Relaxed structures: Mg5Ga4Al4

One point defect at a time was put into Mg5Ga4Al4: Mg vacancy (4-fold site); Ga vacancy. The perfect cell has 26 atoms. Its lattice was held, and the atoms relaxed.

Mg5Ga4Al4 (P-1), relaxed in r2SCAN:
{"group": "P-1", "cell": {"a": 4.113, "b": 7.958, "c": 7.958, "alpha": 86.17, "beta": 75.03, "gamma": 75.03}, "sites": [["Al", "2i", 0.1045, 0.4755, 0.3164], ["Al", "2i", 0.4199, 0.6832, 0.4761], ["Ga", "2i", 0.0633, 0.1852, 0.6911], ["Ga", "2i", 0.2454, 0.692, 0.8155], ["Mg", "1a", 0, 0, 0], ["Mg", "2i", 0.2982, 0.0724, 0.3309], ["Mg", "2i", 0.371, 0.3308, 0.9274]]}

Mg5Ga4Al4 (P-1), relaxed in PBEsol:
{"group": "P-1", "cell": {"a": 4.12, "b": 7.959, "c": 7.959, "alpha": 86.16, "beta": 75.0, "gamma": 75.0}, "sites": [["Al", "2i", 0.1044, 0.3161, 0.4764], ["Al", "2i", 0.4205, 0.4759, 0.6843], ["Ga", "2i", 0.0609, 0.6933, 0.1828], ["Ga", "2i", 0.2439, 0.8166, 0.6925], ["Mg", "1a", 0, 0, 0], ["Mg", "2i", 0.2981, 0.3314, 0.0726], ["Mg", "2i", 0.3707, 0.9275, 0.3314]]}

Mg5Ga4Al4 (P-1), relaxed in r2SCAN+rVV10:
{"group": "P-1", "cell": {"a": 4.103, "b": 7.94, "c": 7.94, "alpha": 86.17, "beta": 75.03, "gamma": 75.03}, "sites": [["Al", "2i", 0.1045, 0.4758, 0.3161], ["Al", "2i", 0.4197, 0.6835, 0.4763], ["Ga", "2i", 0.0634, 0.1846, 0.6911], ["Ga", "2i", 0.2453, 0.6919, 0.816], ["Mg", "1a", 0, 0, 0], ["Mg", "2i", 0.2984, 0.0725, 0.3305], ["Mg", "2i", 0.3712, 0.3304, 0.9274]]}

A neutral Mg vacancy (4-fold site) in Mg5Ga4Al4 (P-1), 26-atom cell, relaxed in r2SCAN:
{"group": "P-1", "cell": {"a": 7.958, "b": 7.958, "c": 8.225, "alpha": 75.03, "beta": 75.03, "gamma": 86.17}, "sites": [["Al", "2i", 0.3162, 0.475, 0.5544], ["Al", "2i", 0.3165, 0.4737, 0.0498], ["Al", "2i", 0.4734, 0.6836, 0.7121], ["Al", "2i", 0.4758, 0.683, 0.2101], ["Ga", "2i", 0.1785, 0.2946, 0.8801], ["Ga", "2i", 0.1857, 0.3092, 0.3763], ["Ga", "2i", 0.2974, 0.8186, 0.972], ["Ga", "2i", 0.3086, 0.8164, 0.4685], ["Mg", "1b", 0, 0, 0.5], ["Mg", "2i", 0.0717, 0.6669, 0.8153], ["Mg", "2i", 0.072, 0.6691, 0.3152], ["Mg", "2i", 0.331, 0.0718, 0.6504], ["Mg", "2i", 0.3322, 0.0719, 0.148]]}

A neutral Mg vacancy (4-fold site) in Mg5Ga4Al4 (P-1), 26-atom cell, relaxed in PBEsol:
{"group": "P-1", "cell": {"a": 7.959, "b": 7.959, "c": 8.24, "alpha": 75.0, "beta": 75.0, "gamma": 86.16}, "sites": [["Al", "2i", 0.3126, 0.4767, 0.0467], ["Al", "2i", 0.318, 0.4683, 0.5604], ["Al", "2i", 0.4685, 0.6838, 0.7184], ["Al", "2i", 0.4754, 0.686, 0.2019], ["Ga", "2i", 0.1697, 0.2735, 0.8895], ["Ga", "2i", 0.1891, 0.3072, 0.3748], ["Ga", "2i", 0.2693, 0.8307, 0.9748], ["Ga", "2i", 0.3077, 0.8121, 0.4686], ["Mg", "1b", 0, 0, 0.5], ["Mg", "2i", 0.0699, 0.6581, 0.8114], ["Mg", "2i", 0.0716, 0.6665, 0.3223], ["Mg", "2i", 0.3338, 0.0698, 0.644], ["Mg", "2i", 0.3409, 0.072, 0.1514]]}

A neutral Mg vacancy (4-fold site) in Mg5Ga4Al4 (P-1), 26-atom cell, relaxed in r2SCAN+rVV10:
{"group": "P-1", "cell": {"a": 7.94, "b": 7.94, "c": 8.206, "alpha": 75.03, "beta": 75.03, "gamma": 86.17}, "sites": [["Al", "2i", 0.3157, 0.4748, 0.0493], ["Al", "2i", 0.3162, 0.4744, 0.5552], ["Al", "2i", 0.4731, 0.6841, 0.7129], ["Al", "2i", 0.4756, 0.6839, 0.2086], ["Ga", "2i", 0.1774, 0.292, 0.8813], ["Ga", "2i", 0.1856, 0.3091, 0.3761], ["Ga", "2i", 0.293, 0.8209, 0.9722], ["Ga", "2i", 0.3086, 0.8163, 0.4685], ["Mg", "1b", 0, 0, 0.5], ["Mg", "2i", 0.0716, 0.6663, 0.8145], ["Mg", "2i", 0.072, 0.6694, 0.3161], ["Mg", "2i", 0.3308, 0.0717, 0.6496], ["Mg", "2i", 0.3328, 0.0721, 0.1486]]}

A neutral Ga vacancy in Mg5Ga4Al4 (P-1), 26-atom cell, relaxed in r2SCAN:
25
Lattice="-5.436 -5.436 -2.0563 5.436 -5.436 -2.0563 0 0 8.2252" pbc="T T T"
Mg 1.386 -8.65 -2.05
Al -0.972 -6.489 -2.065
Ga 2.785 -6.118 -2.046
Al -1.135 -4.55 -0.056
Ga -0.688 -8.18 -0.026
Mg -3.237 -6.843 0.048
Al 1.109 -6.304 0.001
Mg 3.24 -4.031 -0.002
Ga 0.719 -2.634 0.005
Ga -2.749 -4.771 2.037
Al 0.833 -4.322 2.041
Mg 1.437 -8.697 2.056
Al -0.848 -6.572 2.053
Ga 2.746 -6.124 2.069
Mg -1.39 -2.192 2.07
Ga -0.616 -8.229 4.112
Mg -3.21 -6.884 4.063
Al 1.115 -6.292 4.129
Mg 3.251 -4.043 4.105
Ga 0.645 -2.712 4.115
Mg -0.002 -0.003 4.108
Al -1.175 -4.585 4.18
Mg -5.38 -5.433 6.167
Al 0.843 -4.324 6.186
Mg -1.38 -2.174 6.167

A neutral Ga vacancy in Mg5Ga4Al4 (P-1), 26-atom cell, relaxed in PBEsol:
25
Lattice="-5.4361 -5.4361 -2.06 5.4361 -5.4361 -2.06 0 0 8.2402" pbc="T T T"
Mg 1.405 -8.653 -2.08
Al -0.995 -6.49 -2.065
Ga 2.82 -6.108 -2.055
Al -1.157 -4.548 -0.072
Ga -0.675 -8.196 -0.028
Mg -3.237 -6.844 0.042
Al 1.118 -6.31 -0.005
Mg 3.24 -4.033 0.004
Ga 0.712 -2.633 0.008
Ga -2.765 -4.766 2.039
Al 0.829 -4.322 2.045
Mg 1.447 -8.703 2.089
Al -0.854 -6.574 2.054
Ga 2.757 -6.126 2.078
Mg -1.391 -2.193 2.073
Ga -0.635 -8.233 4.124
Mg -3.218 -6.882 4.074
Al 1.109 -6.286 4.143
Mg 3.247 -4.032 4.107
Ga 0.641 -2.699 4.12
Mg -0.001 -0.005 4.125
Al -1.193 -4.577 4.198
Mg -5.337 -5.424 6.169
Al 0.855 -4.322 6.198
Mg -1.396 -2.198 6.177

A neutral Ga vacancy in Mg5Ga4Al4 (P-1), 26-atom cell, relaxed in r2SCAN+rVV10:
25
Lattice="-5.4235 -5.4235 -2.0516 5.4235 -5.4235 -2.0516 0 0 8.2062" pbc="T T T"
Mg 1.385 -8.634 -2.052
Al -0.976 -6.476 -2.06
Ga 2.783 -6.104 -2.042
Al -1.137 -4.537 -0.06
Ga -0.687 -8.164 -0.026
Mg -3.232 -6.825 0.047
Al 1.109 -6.293 0
Mg 3.236 -4.026 -0.001
Ga 0.72 -2.629 0.005
Al -0.85 -6.557 2.048
Ga -2.744 -4.754 2.034
Al 0.832 -4.312 2.037
Mg 1.432 -8.679 2.057
Ga 2.742 -6.111 2.063
Mg -1.384 -2.184 2.063
Ga -0.62 -8.211 4.103
Mg -3.207 -6.864 4.054
Al 1.113 -6.278 4.119
Mg 3.245 -4.035 4.095
Ga 0.645 -2.704 4.106
Mg -0.001 -0.003 4.1
Al -1.178 -4.57 4.175
Mg -5.361 -5.42 6.151
Al 0.846 -4.314 6.171
Mg -1.378 -2.17 6.154
